Relaxed structures: Sc2SbS

Films of Sc2SbS were cut with (10-10) or (11-20) faces. Each has the bulk's composition, and bare surfaces. Indices refer to the conventional cell of the ordered crystal (R-3m). On the cubic axes of the simpler crystal in which S and Sb aren't told apart, (10-10) is of the type {211} and (11-20) is of the type {110}. The in-plane lattice was held at the bulk's, and all atoms relaxed.

The (10-10) surface of Sc2SbS (R-3m), 9.9 Å film, relaxed in r2SCAN:
36
Lattice="3.8837 0 0 0 19.5634 0 0 0 21.8086" pbc="T T F"
Sb 1.942 11.359 5.637
S 1.942 3.29 6.515
Sc 1.942 8.709 6.744
Sc 1.942 17.288 6.793
Sb 0 6.701 7.178
Sc 0 2.107 7.504
S 0 15.979 7.589
Sc 0 11.194 7.83
Sb 1.942 0 8.313
Sc 1.942 4.981 8.431
Sc 1.942 14.822 8.883
S 1.942 9.821 9.023
S 0 3.412 9.652
Sc 0 17.665 9.654
Sc 0 8.281 9.807
Sb 0 13.012 9.982
Sc 1.942 1.819 10.664
Sb 1.942 6.521 10.904
S 1.942 16.303 10.904
Sc 1.942 11.223 11.145
Sb 0 0.031 11.826
Sc 0 4.761 12.002
S 0 9.63 12.156
Sc 0 14.94 12.154
S 1.942 3.221 12.786
Sc 1.942 17.784 12.925
Sc 1.942 8.061 13.377
Sb 1.942 13.042 13.495
Sc 0 1.849 13.979
S 0 16.627 14.219
Sc 0 10.936 14.305
Sb 0 6.341 14.63
Sc 1.942 15.317 15.015
Sc 1.942 4.333 15.065
S 1.942 9.752 15.293
Sb 1.942 1.684 16.172

The (10-10) surface of Sc2SbS (R-3m), 9.9 Å film, relaxed in PBEsol:
36
Lattice="3.8147 0 0 0 19.4613 0 0 0 21.8086" pbc="T T F"
Sb 1.907 11.39 5.745
S 1.907 3.3 6.54
Sc 1.907 8.704 6.801
Sc 1.907 17.187 6.864
Sb 0 6.685 7.222
Sc 0 2.109 7.537
S 0 15.848 7.628
Sc 0 11.159 7.956
Sb 1.907 19.456 8.356
Sc 1.907 4.938 8.475
Sc 1.907 14.697 8.92
S 1.907 9.777 9.048
S 0 3.441 9.646
Sc 0 17.512 9.664
Sc 0 8.263 9.838
Sb 0 12.929 10.101
Sc 1.907 1.9 10.622
Sb 1.907 6.487 10.904
S 1.907 16.218 10.904
Sc 1.907 11.075 11.187
Sb 0 0.045 11.707
Sc 0 4.711 11.971
Sc 0 14.923 12.145
S 0 9.533 12.163
S 1.907 3.197 12.76
Sc 1.907 17.739 12.888
Sc 1.907 8.036 13.334
Sb 1.907 12.98 13.453
Sc 0 1.815 13.852
S 0 16.588 14.18
Sc 0 10.865 14.271
Sb 0 6.289 14.587
Sc 1.907 15.248 14.945
Sc 1.907 4.27 15.008
S 1.907 9.674 15.269
Sb 1.907 1.584 16.064

The (11-20) surface of Sc2SbS (R-3m), 9.5 Å film, relaxed in r2SCAN:
20
Lattice="6.8958 -0.0277 0 -2.1617 6.3699 0 0 0 20.6284" pbc="T T F"
Sb -1.081 3.185 6.088
S 3.448 -0.014 6.555
Sc 1.36 1.665 6.675
Sc 3.374 4.677 6.675
Sc 4.509 1.57 8.287
Sc 0.225 4.772 8.287
Sb 0 0 8.402
S 2.367 3.171 8.421
S 3.448 -0.014 10.314
Sc 1.402 1.686 10.314
Sb -1.081 3.185 10.314
Sc 3.332 4.656 10.314
Sb 0 0 12.226
S 2.367 3.171 12.208
Sc 4.509 1.57 12.342
Sc 0.225 4.772 12.342
Sc 1.36 1.665 13.954
Sc 3.374 4.677 13.954
S 3.448 -0.014 14.074
Sb -1.081 3.185 14.54

The (11-20) surface of Sc2SbS (R-3m), 9.5 Å film, relaxed in PBEsol:
20
Lattice="6.8508 -0.001 0 -2.1233 6.2569 0 0 0 20.6284" pbc="T T F"
Sb -1.062 3.128 6.171
S 3.425 0 6.583
Sc 1.353 1.612 6.733
Sc 3.374 4.644 6.733
Sc 4.44 1.549 8.353
S 2.364 3.128 8.426
Sc 0.287 4.707 8.353
Sb 0 0 8.48
S 3.425 0 10.314
Sc 1.438 1.684 10.314
Sb -1.062 3.128 10.314
Sc 3.29 4.572 10.314
Sb 0 0 12.149
S 2.364 3.128 12.203
Sc 4.44 1.549 12.276
Sc 0.287 4.707 12.276
Sc 1.353 1.612 13.895
Sc 3.374 4.644 13.895
S 3.425 0 14.046
Sb -1.062 3.128 14.458
